Relaxed structures: AgCuAs2S2

A uniaxial stress strained AgCuAs2S2 along [100]. Positive strain is tensile. Indices refer to the conventional cell of the ordered crystal (Pmn21). The atoms and the rest of the lattice relaxed, so that the only stress is the imposed one.

AgCuAs2S2 (Pmn21), -0.5% uniaxial strain along [100], relaxed in PBEsol (GPAW):
{"group": "Pmn2_1", "cell": {"a": 3.79, "b": 11.697, "c": 5.61}, "sites": [["Ag", "2a", 0, 0.4137, 0.4211], ["As", "2a", 0, 0.246, 0.1384], ["As", "2a", 0, 0.778, 0.3459], ["Cu", "2a", 0, 0.9286, 0.0567], ["S", "2a", 0, 0.0736, 0.3297], ["S", "2a", 0, 0.5981, 0.2082]]}

AgCuAs2S2 (Pmn21), -1% uniaxial strain along [100], relaxed in PBEsol (GPAW):
{"group": "Pmn2_1", "cell": {"a": 3.771, "b": 11.701, "c": 5.625}, "sites": [["Ag", "2a", 0, 0.4135, 0.4202], ["As", "2a", 0, 0.2459, 0.1385], ["As", "2a", 0, 0.7779, 0.3458], ["Cu", "2a", 0, 0.9285, 0.0577], ["S", "2a", 0, 0.0736, 0.3292], ["S", "2a", 0, 0.598, 0.2087]]}

AgCuAs2S2 (Pmn21), -1.5% uniaxial strain along [100], relaxed in PBEsol (GPAW):
{"group": "Pmn2_1", "cell": {"a": 3.752, "b": 11.705, "c": 5.641}, "sites": [["Ag", "2a", 0, 0.4134, 0.4192], ["As", "2a", 0, 0.2459, 0.1386], ["As", "2a", 0, 0.7778, 0.3457], ["Cu", "2a", 0, 0.9284, 0.0587], ["S", "2a", 0, 0.0735, 0.3287], ["S", "2a", 0, 0.5979, 0.2091]]}

AgCuAs2S2 (Pmn21), -1.5% uniaxial strain along [100], other dimensions held, relaxed in PBEsol (GPAW):
{"group": "Pmn2_1", "cell": {"a": 3.752, "b": 11.693, "c": 5.594}, "sites": [["Ag", "2a", 0, 0.4133, 0.4196], ["As", "2a", 0, 0.2459, 0.1387], ["As", "2a", 0, 0.778, 0.3451], ["Cu", "2a", 0, 0.9284, 0.058], ["S", "2a", 0, 0.0734, 0.3288], ["S", "2a", 0, 0.5978, 0.2097]]}
